Relaxed structures: PdNb2S6

Hydrostatic pressure was applied to PdNb2S6. The atoms and the lattice relaxed at each pressure.

PdNb2S6 (C2/m), at 0.5 GPa, relaxed in r2SCAN+D3(BJ):
{"group": "C2/m", "cell": {"a": 11.693, "b": 3.27, "c": 9.894, "beta": 115.17}, "sites": [["Nb", "4i", 0.1851, 0.5, 0.2924], ["Pd", "2a", 0, 0, 0], ["S", "4i", 0.0103, 0, 0.2411], ["S", "4i", 0.1583, 0.5, 0.5407], ["S", "4i", 0.2193, 0, 0.1253]]}

PdNb2S6 (C2/m), at 0.5 GPa, relaxed in rVV10:
{"group": "C2/m", "cell": {"a": 11.82, "b": 3.303, "c": 10.044, "beta": 115.19}, "sites": [["Nb", "4i", 0.1849, 0.5, 0.2922], ["Pd", "2a", 0, 0, 0], ["S", "4i", 0.0098, 0, 0.2413], ["S", "4i", 0.1573, 0.5, 0.5404], ["S", "4i", 0.2209, 0, 0.1265]]}

PdNb2S6 (C2/m), at 1 GPa, relaxed in r2SCAN+D3(BJ):
{"group": "C2/m", "cell": {"a": 11.597, "b": 3.265, "c": 9.852, "beta": 114.85}, "sites": [["Nb", "4i", 0.1853, 0.5, 0.2923], ["Pd", "2a", 0, 0, 0], ["S", "4i", 0.0095, 0, 0.2416], ["S", "4i", 0.1574, 0.5, 0.5409], ["S", "4i", 0.2203, 0, 0.1248]]}

PdNb2S6 (C2/m), at 1 GPa, relaxed in rVV10:
{"group": "C2/m", "cell": {"a": 11.731, "b": 3.297, "c": 10.001, "beta": 114.89}, "sites": [["Nb", "4i", 0.1851, 0.5, 0.2921], ["Pd", "2a", 0, 0, 0], ["S", "4i", 0.0091, 0, 0.2418], ["S", "4i", 0.1565, 0.5, 0.5407], ["S", "4i", 0.2218, 0, 0.1259]]}

PdNb2S6 (C2/m), at 1.5 GPa, relaxed in r2SCAN+D3(BJ):
{"group": "C2/m", "cell": {"a": 11.513, "b": 3.259, "c": 9.815, "beta": 114.57}, "sites": [["Nb", "4i", 0.1856, 0.5, 0.2923], ["Pd", "2a", 0, 0, 0], ["S", "4i", 0.0088, 0, 0.2419], ["S", "4i", 0.1566, 0.5, 0.5411], ["S", "4i", 0.2211, 0, 0.1243]]}

PdNb2S6 (C2/m), at 1.5 GPa, relaxed in rVV10:
{"group": "C2/m", "cell": {"a": 11.651, "b": 3.291, "c": 9.963, "beta": 114.63}, "sites": [["Nb", "4i", 0.1853, 0.5, 0.292], ["Pd", "2a", 0, 0, 0], ["S", "4i", 0.0084, 0, 0.2422], ["S", "4i", 0.1557, 0.5, 0.5408], ["S", "4i", 0.2226, 0, 0.1254]]}

PdNb2S6 (C2/m), at 2 GPa, relaxed in r2SCAN+D3(BJ):
{"group": "C2/m", "cell": {"a": 11.438, "b": 3.254, "c": 9.782, "beta": 114.33}, "sites": [["Nb", "4i", 0.1858, 0.5, 0.2922], ["Pd", "2a", 0, 0, 0], ["S", "4i", 0.0082, 0, 0.2423], ["S", "4i", 0.1558, 0.5, 0.5412], ["S", "4i", 0.2219, 0, 0.1238]]}

PdNb2S6 (C2/m), at 2 GPa, relaxed in rVV10:
{"group": "C2/m", "cell": {"a": 11.579, "b": 3.286, "c": 9.929, "beta": 114.39}, "sites": [["Nb", "4i", 0.1855, 0.5, 0.292], ["Pd", "2a", 0, 0, 0], ["S", "4i", 0.0078, 0, 0.2425], ["S", "4i", 0.155, 0.5, 0.541], ["S", "4i", 0.2233, 0, 0.1249]]}
